Relaxed structures: Cu2CdGeSe2Te2

In Cu2CdGeSe2Te2, one Ge atom in 4 was replaced by Si or Pb. All runs used one cell of 32 atoms, in which the atoms and the lattice relaxed.

Si substituting for Ge in Cu2CdGeSe2Te2 (C2), 1 in 4, relaxed in r2SCAN:
32
Lattice="2.6762 5.9795 -5.3295 -2.6762 5.9795 5.3295 12.8511 0 0.008" pbc="T T T"
Cu 5.167 5.944 -3.864
Se 9.665 4.378 -3.19
Se 3.345 7.392 -3.191
Si 7.764 3.142 -2.661
Ge 1.338 6.125 -2.665
Se 5.862 4.378 -2.132
Se 12.183 7.392 -2.13
Cu 3.975 2.968 -1.484
Cu 10.36 5.944 -1.457
Cu 3.956 8.954 -1.457
Te 8.533 1.666 -0.735
Te 2.173 4.623 -0.692
Te 8.572 7.613 -0.682
Te 2.131 10.584 -0.691
Cd 0.038 2.916 0.016
Cd 6.436 5.908 0.009
Cd 12.813 8.895 -0.008
Cd 6.415 11.887 -0.001
Te 4.279 1.634 0.69
Te 10.72 4.604 0.699
Te 4.318 7.646 0.743
Te 10.678 10.603 0.7
Cu 8.895 2.974 1.465
Cu 2.488 5.978 1.472
Cu 8.876 8.947 1.492
Se 7.078 4.421 2.129
Se 0.65 7.411 2.108
Ge 5.087 3.143 2.669
Ge -1.338 6.131 2.665
Se 3.097 4.421 3.208
Se 9.525 7.411 3.23
Cu 7.687 5.978 3.865

Si substituting for Ge in Cu2CdGeSe2Te2 (C2), 1 in 4, relaxed in PBEsol:
32
Lattice="2.6614 5.9321 -5.2924 -2.6614 5.9321 5.2924 12.751 0 -0.0066" pbc="T T T"
Cu 5.131 5.88 -3.834
Se 9.619 4.355 -3.191
Se 3.352 7.341 -3.185
Si 7.706 3.127 -2.65
Ge 1.331 6.088 -2.646
Se 5.794 4.355 -2.108
Se 12.06 7.341 -2.114
Cu 3.954 2.933 -1.486
Cu 10.281 5.88 -1.465
Cu 3.932 8.867 -1.458
Te 8.487 1.643 -0.731
Te 2.177 4.573 -0.683
Te 8.528 7.545 -0.679
Te 2.134 10.487 -0.681
Cd 0.037 2.909 0.016
Cd 6.389 5.882 0.002
Cd 12.713 8.841 -0.023
Cd 6.362 11.814 -0.008
Te 4.223 1.613 0.672
Te 10.617 4.555 0.674
Te 4.264 7.576 0.724
Te 10.574 10.505 0.676
Cu 8.819 2.935 1.451
Cu 2.465 5.916 1.46
Cu 8.796 8.865 1.48
Se 7.049 4.398 2.091
Se 0.671 7.363 2.076
Ge 5.045 3.132 2.643
Ge -1.331 6.095 2.646
Se 3.041 4.398 3.195
Se 9.418 7.363 3.21
Cu 7.625 5.916 3.826

Si substituting for Ge in Cu2CdGeSe2Te2 (C2), 1 in 4, relaxed in r2SCAN+rVV10:
32
Lattice="2.6633 5.9527 -5.304 -2.6633 5.9527 5.304 12.7735 0 -0.0001" pbc="T T T"
Cu 5.136 5.911 -3.843
Se 9.615 4.361 -3.184
Se 3.331 7.359 -3.179
Si 7.718 3.131 -2.652
Ge 1.332 6.101 -2.652
Se 5.822 4.361 -2.12
Se 12.106 7.359 -2.125
Cu 3.955 2.951 -1.481
Cu 10.301 5.911 -1.461
Cu 3.934 8.91 -1.453
Te 8.489 1.657 -0.735
Te 2.165 4.602 -0.69
Te 8.527 7.578 -0.685
Te 2.122 10.536 -0.688
Cd 0.039 2.906 0.016
Cd 6.395 5.887 0.004
Cd 12.735 8.859 -0.016
Cd 6.378 11.84 -0.004
Te 4.247 1.625 0.685
Te 10.652 4.583 0.688
Te 4.285 7.61 0.735
Te 10.609 10.555 0.69
Cu 8.839 2.957 1.453
Cu 2.469 5.946 1.465
Cu 8.818 8.904 1.481
Se 7.038 4.403 2.11
Se 0.649 7.38 2.094
Ge 5.055 3.132 2.652
Ge -1.332 6.107 2.652
Se 3.072 4.403 3.194
Se 9.462 7.38 3.21
Cu 7.641 5.946 3.839

Pb substituting for Ge in Cu2CdGeSe2Te2 (C2), 1 in 4, relaxed in r2SCAN:
32
Lattice="2.7155 6.0127 -5.3589 -2.7155 6.0127 5.3589 13.0787 0 0.0277" pbc="T T T"
Cu 5.173 6.059 -3.882
Se 10.175 4.562 -3.258
Se 3.313 7.485 -3.283
Pb 7.897 3.211 -2.666
Ge 1.358 6.161 -2.679
Se 5.62 4.562 -2.073
Se 12.482 7.485 -2.048
Cu 4.002 8.999 -1.527
Cu 3.931 2.988 -1.423
Cu 10.621 6.059 -1.45
Te 2.071 4.601 -0.681
Te 8.708 7.623 -0.687
Te 2.221 10.681 -0.694
Te 8.819 1.524 -0.532
Cd 12.953 2.929 -0.023
Cd 6.51 5.947 0.02
Cd 6.569 11.96 0.007
Cd 0.126 8.942 0.051
Te 4.259 7.536 0.559
Te 4.371 1.61 0.714
Te 10.858 4.668 0.722
Te 11.007 10.613 0.709
Cu 2.475 5.942 1.481
Cu 9.148 9.001 1.45
Cu 9.077 2.986 1.554
Se 7.199 4.426 2.141
Se 0.67 7.422 2.176
Ge 5.182 3.151 2.693
Ge -1.358 6.16 2.679
Se 3.164 4.426 3.245
Se 9.693 7.422 3.211
Cu 7.889 5.942 3.906

Pb substituting for Ge in Cu2CdGeSe2Te2 (C2), 1 in 4, relaxed in PBEsol:
32
Lattice="2.6971 5.9613 -5.3208 -2.6971 5.9613 5.3208 12.9684 0 0.0163" pbc="T T T"
Cu 5.129 5.995 -3.852
Se 10.113 4.529 -3.258
Se 3.315 7.433 -3.272
Pb 7.833 3.196 -2.652
Ge 1.349 6.116 -2.66
Se 5.552 4.529 -2.047
Se 12.351 7.433 -2.032
Cu 10.536 5.995 -1.453
Cu 3.97 8.914 -1.523
Cu 3.902 2.944 -1.418
Te 2.076 4.553 -0.666
Te 8.653 7.542 -0.681
Te 2.22 10.579 -0.679
Te 8.756 1.504 -0.529
Cd 12.849 2.92 -0.034
Cd 6.461 5.906 0.02
Cd 6.507 11.867 -0.004
Cd 0.119 8.881 0.05
Te 4.212 7.465 0.546
Te 4.316 1.58 0.697
Te 10.748 4.617 0.696
Te 10.892 10.514 0.683
Cu 9.066 8.905 1.435
Cu 8.998 2.953 1.539
Cu 2.451 5.886 1.476
Se 7.167 4.398 2.11
Se 0.691 7.37 2.147
Ge 5.136 3.132 2.669
Ge -1.349 6.115 2.66
Se 3.104 4.398 3.227
Se 9.58 7.37 3.19
Cu 7.82 5.886 3.861

Pb substituting for Ge in Cu2CdGeSe2Te2 (C2), 1 in 4, relaxed in r2SCAN+rVV10:
32
Lattice="2.702 5.983 -5.3313 -2.702 5.983 5.3313 12.998 0 0.0196" pbc="T T T"
Cu 5.14 6.026 -3.862
Se 10.122 4.541 -3.254
Se 3.296 7.451 -3.274
Pb 7.85 3.208 -2.656
Ge 1.351 6.132 -2.666
Se 5.578 4.541 -2.058
Se 12.404 7.451 -2.038
Cu 3.98 8.948 -1.525
Cu 3.906 2.965 -1.416
Cu 10.56 6.026 -1.45
Te 2.061 4.575 -0.677
Te 8.659 7.582 -0.691
Te 2.217 10.628 -0.692
Te 8.77 1.518 -0.539
Cd 12.865 2.92 -0.034
Cd 6.472 5.924 0.021
Cd 6.526 11.907 -0.001
Cd 0.133 8.903 0.054
Te 4.228 7.501 0.559
Te 4.339 1.599 0.71
Te 10.781 4.645 0.712
Te 10.937 10.558 0.697
Cu 9.092 8.948 1.436
Cu 9.018 2.965 1.545
Cu 2.457 5.906 1.475
Se 7.158 4.404 2.121
Se 0.671 7.385 2.162
Ge 5.148 3.138 2.675
Ge -1.351 6.133 2.666
Se 3.138 4.404 3.23
Se 9.625 7.385 3.189
Cu 7.839 5.906 3.876
